TiAgAl (Immm)

TiAgAl was modelled from TiAuAl (Immm) by replacing Au by Ag.

The geometry is from r2SCAN (our DFT code, 500 eV cutoff) under symmetry constraints. Values from PBEsol (our DFT code) follow a separate relaxation.

Computing times, on virtual CPUs of a shared AMD EPYC server
Method | k-points | One run
r2SCAN (our DFT code) | 10×10×10 | 78 s on 1 CPU
PBEsol (our DFT code) | 10×10×10 | 46 s on 1 CPU
SCAN (GPAW) | 10×10×10 | not given
HSE06 (our DFT code) | 8×8×8 | 48 s on 6 CPUs
One run is the wall time to compute the 6-atom cell from scratch, at fixed geometry with those k-points, plus any analysis of its bands, orbitals and charges, which differs between methods.

The plasma energy is the unscreened one, from the bands' slopes on the Fermi surface, which was sampled on a fine grid of its own, and not on the k-mesh. It is not the plasmon's energy, which is shifted by transitions between bands. Among metals that have been measured, Drude fits to optical data mostly come within 10% of such values for simple and noble metals. They are up to about 40% lower for transition metals and their compounds, and lower still for strongly correlated ones. The mean over directions is a root mean square. The resistivity is only the part that phonons cause in a perfect, ordered crystal, by the Boltzmann equation with harmonic phonons and no thermal expansion. In tests, half of 74 compounds measured 1.1 to 2 times r2SCAN's value, or 1.2 to 2.1 times PBEsol's, in part from their defects. A quarter measured more, carbides often several times as much, and a few about a third less than was computed. With a mean free path under about 3 nm a real metal's resistivity begins to saturate. That is left out, and may be why PBEsol puts titanium's and vanadium's about 25% high. Vanadium's is 60% high in r2SCAN, which makes its coupling too strong. The mean over directions is the inverse of the mean conductivity, and is near a polycrystal's value.

The crystal is orthorhombic, Immm (No. 71), with a = 4.447 Å, b = 5.642 Å, c = 7.859 Å. Its sites are Al 4j (1/2, 0, 0.165); Ti 4g (0, 0.246, 0); Ag 4i (0, 0, 0.330).

Method | Formation energy (eV/atom) | Volume per atom (Å³) | Resistivity from phonons at 300 K (mean over directions), in μΩ cm | Drude plasma energy (mean over directions), in eV
r2SCAN | −0.159 | 16.43 | 44.6 | 3.92
PBEsol | −0.194 | 16.10 | 42.3 | 3.80

It has no band gap in r2SCAN, and the states at the Fermi level are mainly Ti d. It has none in HSE06 either. The force field EAM disagrees on the volume per atom, giving 17.93 Å³.

At 0 K, r2SCAN finds no imaginary vibration in a supercell of 384 atoms.